Relaxed structures: Cs2Na2TeS

One point defect at a time was put into Cs2Na2TeS: S vacancy; Te-on-S antisite; Cs vacancy (14-fold site). The perfect cell has 24 atoms. Its lattice was held, and the atoms relaxed.

Cs2Na2TeS (P4mm), relaxed in PBE (GPAW):
{"group": "P4mm", "cell": {"a": 5.082, "c": 8.388}, "sites": [["Cs", "1a", 0, 0, 0.3356], ["Cs", "1b", 0.5, 0.5, 0.6368], ["Na", "2c", 0, 0.5, 0.0172], ["S", "1b", 0.5, 0.5, 0.194], ["Te", "1a", 0, 0, 0.7992]]}

A neutral S vacancy in Cs2Na2TeS (P4mm), 24-atom cell, relaxed in PBE (GPAW):
{"group": "I4mm", "cell": {"a": 10.164, "c": 16.776}, "sites": [["Cs", "2a", 0, 0, 0.1803], ["Cs", "2a", 0, 0, 0.6741], ["Cs", "4b", 0, 0.5, 0.184], ["Cs", "8c", 0.237, 0.237, 0.8297], ["Na", "8d", 0, 0.2507, 0.9937], ["Na", "8d", 0, 0.2576, 0.4913], ["S", "2a", 0, 0, 0.9052], ["S", "4b", 0, 0.5, 0.4029], ["Te", "8c", 0.2497, 0.2497, 0.1012]]}

A neutral Te-on-S antisite in Cs2Na2TeS (P4mm), 24-atom cell, relaxed in PBE (GPAW):
{"group": "I4mm", "cell": {"a": 10.164, "c": 16.776}, "sites": [["Cs", "2a", 0, 0, 0.172], ["Cs", "2a", 0, 0, 0.675], ["Cs", "4b", 0, 0.5, 0.1856], ["Cs", "8c", 0.2428, 0.2428, 0.8307], ["Na", "8d", 0, 0.2492, 0.9921], ["Na", "8d", 0, 0.2656, 0.4947], ["S", "2a", 0, 0, 0.9049], ["S", "4b", 0, 0.5, 0.4033], ["Te", "2a", 0, 0, 0.3964], ["Te", "8c", 0.2498, 0.2498, 0.101]]}

A neutral Cs vacancy (14-fold site) in Cs2Na2TeS (P4mm), 24-atom cell, spin-polarized, relaxed in PBE (GPAW):
{"group": "I4mm", "cell": {"a": 10.164, "c": 16.776}, "sites": [["Cs", "2a", 0, 0, 0.6834], ["Cs", "4b", 0, 0.5, 0.1823], ["Cs", "8c", 0.2352, 0.2352, 0.3283], ["Na", "8d", 0, 0.2413, 0.9891], ["Na", "8d", 0, 0.2555, 0.494], ["S", "2a", 0, 0, 0.4182], ["S", "2a", 0, 0, 0.8978], ["S", "4b", 0, 0.5, 0.4038], ["Te", "8c", 0.2491, 0.2491, 0.1003]]}
